Cubic Ni3Ge3Si4 from first principles

The starting structure is that of Ir3Ge7 (Im-3m), with Ir replaced by Ni, and the Ge on one of its sites replaced by Si.

VASP relaxed the atoms and the lattice in PBE, with PBE PAW potentials (Si, Ni_pv, Ge_d), a 520 eV cutoff, Gaussian smearing of 0.1 eV and 5×5×5 k-points along the computed cell's own vectors. The spins are collinear and spin–orbit coupling is left out, so no moment has an orbital part. An atom's moment is the part within a sphere round it, so the atoms' moments needn't add up to the cell's.

Computing times, on virtual CPUs of a shared server
Method | k-points | Work | Runs | Total CPU time
PBE (VASP) | 5×5×5 | 1 cell of 20 atoms, relaxed | 4 | 81 min
A total includes any relaxation, mostly from another method's geometry, and further runs for band edges, spin states, other properties or references, whose cells and meshes can differ.

The PBE formation energy is against the pure elements, each relaxed by the same method, and has no fitted corrections. In a test on known compounds, such values lay typically 0.05 eV per atom from measured enthalpies, and over 0.18 in one case of ten. It doesn't show whether the crystal is stable against other compounds.

The crystal is cubic (Im-3m). Its 20-atom cell in JSON:
{"lattice_angstrom": [[-4.1589, 4.1589, 4.1589], [4.1589, -4.1589, 4.1589], [4.1589, 4.1589, -4.1589]], "species": ["Si", "Si", "Si", "Si", "Si", "Si", "Si", "Si", "Ni", "Ni", "Ni", "Ni", "Ni", "Ni", "Ge", "Ge", "Ge", "Ge", "Ge", "Ge"], "fractional": [[0.0, 0.0, 0.3314], [0.6686, 0.0, 0.0], [0.0, 0.6686, 0.0], [0.3314, 0.3314, 0.3314], [0.0, 0.3314, 0.0], [0.6686, 0.6686, 0.6686], [0.3314, 0.0, 0.0], [0.0, 0.0, 0.6686], [0.3235, 0.0, 0.3235], [0.0, 0.3235, 0.3235], [0.0, 0.6765, 0.6765], [0.3235, 0.3235, 0.0], [0.6765, 0.6765, 0.0], [0.6765, 0.0, 0.6765], [0.75, 0.5, 0.25], [0.5, 0.75, 0.25], [0.5, 0.25, 0.75], [0.75, 0.25, 0.5], [0.25, 0.75, 0.5], [0.25, 0.5, 0.75]]}

Spin moments in μB, in the same order of atoms:
PBE: 0.00 0.00 0.00 0.00 0.00 0.00 0.00 0.00 0.00 0.00 0.00 0.00 0.00 0.00 0.00 0.00 0.00 0.00 0.00 0.00

Property | Method and value
Net spin moment of the 20-atom cell | PBE gives 0.00 μB
Formation energy | PBE gives −0.110 eV/atom
Volume | PBE gives 14.39 Å³ per atom

In PBE the state given has no atom with a moment of 0.1 μB or more, and no gap or one of under 0.1 eV. Its spins started with sizes of 1.5 μB on Ni. The crystal was first relaxed from a start with parallel spins, and two other patterns of signs were then tried at that geometry. Both ended with much the same moments as the first. An order that wasn't tried may lie lower. The relaxation kept the symmetry of the atoms and their starting spins. Any distortions of under 0.02 Å were then averaged out.